Relaxed structures: SnGeO4

Films of SnGeO4 with (010) faces were cut to different thicknesses. Each has the bulk's composition, and bare surfaces. Indices refer to the conventional cell of the ordered crystal (Cmmm). On the tetragonal axes of the simpler crystal in which Ge and Sn aren't told apart, (010) is of the type {110}. The in-plane lattice was held at the bulk's, and all atoms relaxed.

The (010) surface of SnGeO4 (Cmmm), 6.6 Å film, relaxed in PBE (VASP):
12
Lattice="3.0867 0 0 0 6.527 0 0 0 18.7519" pbc="T T F"
O 0 0 6.327
Ge 1.543 0 7.357
O 1.543 1.972 7.513
O 1.543 4.555 7.513
Sn 0 3.264 7.96
O 0 0 8.788
O 0 3.264 9.964
Sn 0 0 10.792
O 1.543 1.292 11.239
O 1.543 5.235 11.239
Ge 1.543 3.264 11.395
O 0 3.264 12.425

The (010) surface of SnGeO4 (Cmmm), 13.3 Å film, relaxed in PBE (VASP):
24
Lattice="3.0867 0 0 0 6.527 0 0 0 25.3969" pbc="T T F"
O 0 0 6.393
Ge 1.543 0 7.444
O 1.543 1.978 7.502
O 1.543 4.549 7.502
Sn 0 3.264 7.876
O 0 0 8.848
O 0 3.264 9.895
Sn 0 0 10.909
O 1.543 1.366 11.042
O 1.543 5.161 11.042
Ge 1.543 3.264 11.162
O 0 3.264 12.328
O 0 0 13.069
Ge 1.543 0 14.235
O 1.543 1.897 14.355
O 1.543 4.63 14.355
Sn 0 3.264 14.488
O 0 0 15.502
O 0 3.264 16.549
Sn 0 0 17.521
O 1.543 1.286 17.895
O 1.543 5.241 17.895
Ge 1.543 3.264 17.953
O 0 3.264 19.004
